Relaxed structures: FeCo9

Hydrostatic pressure was applied to FeCo9. The atoms and the lattice relaxed at each pressure.

FeCo9 (P-6m2), at 1.5 GPa, spin-polarized, relaxed in PBE (VASP):
{"group": "P-6m2", "cell": {"a": 2.484, "c": 20.243}, "sites": [["Co", "1c", "1/3", "2/3", 0], ["Co", "2h", "1/3", "2/3", 0.1982], ["Co", "2h", "1/3", "2/3", 0.3964], ["Co", "2i", "2/3", "1/3", 0.0992], ["Co", "2i", "2/3", "1/3", 0.2977], ["Fe", "1f", "2/3", "1/3", 0.5]]}

FeCo9 (P-6m2), at 3 GPa, spin-polarized, relaxed in PBE (VASP):
{"group": "P-6m2", "cell": {"a": 2.478, "c": 20.196}, "sites": [["Co", "1c", "1/3", "2/3", 0], ["Co", "2h", "1/3", "2/3", 0.1983], ["Co", "2h", "1/3", "2/3", 0.3964], ["Co", "2i", "2/3", "1/3", 0.0992], ["Co", "2i", "2/3", "1/3", 0.2977], ["Fe", "1f", "2/3", "1/3", 0.5]]}

FeCo9 (P-6m2), at 4.5 GPa, spin-polarized, relaxed in PBE (VASP):
{"group": "P-6m2", "cell": {"a": 2.472, "c": 20.151}, "sites": [["Co", "1c", "1/3", "2/3", 0], ["Co", "2h", "1/3", "2/3", 0.1983], ["Co", "2h", "1/3", "2/3", 0.3966], ["Co", "2i", "2/3", "1/3", 0.0992], ["Co", "2i", "2/3", "1/3", 0.2977], ["Fe", "1f", "2/3", "1/3", 0.5]]}

FeCo9 (P-6m2), at 6 GPa, spin-polarized, relaxed in PBE (VASP):
{"group": "P-6m2", "cell": {"a": 2.467, "c": 20.107}, "sites": [["Co", "1c", "1/3", "2/3", 0], ["Co", "2h", "1/3", "2/3", 0.1984], ["Co", "2h", "1/3", "2/3", 0.3966], ["Co", "2i", "2/3", "1/3", 0.0992], ["Co", "2i", "2/3", "1/3", 0.2978], ["Fe", "1f", "2/3", "1/3", 0.5]]}
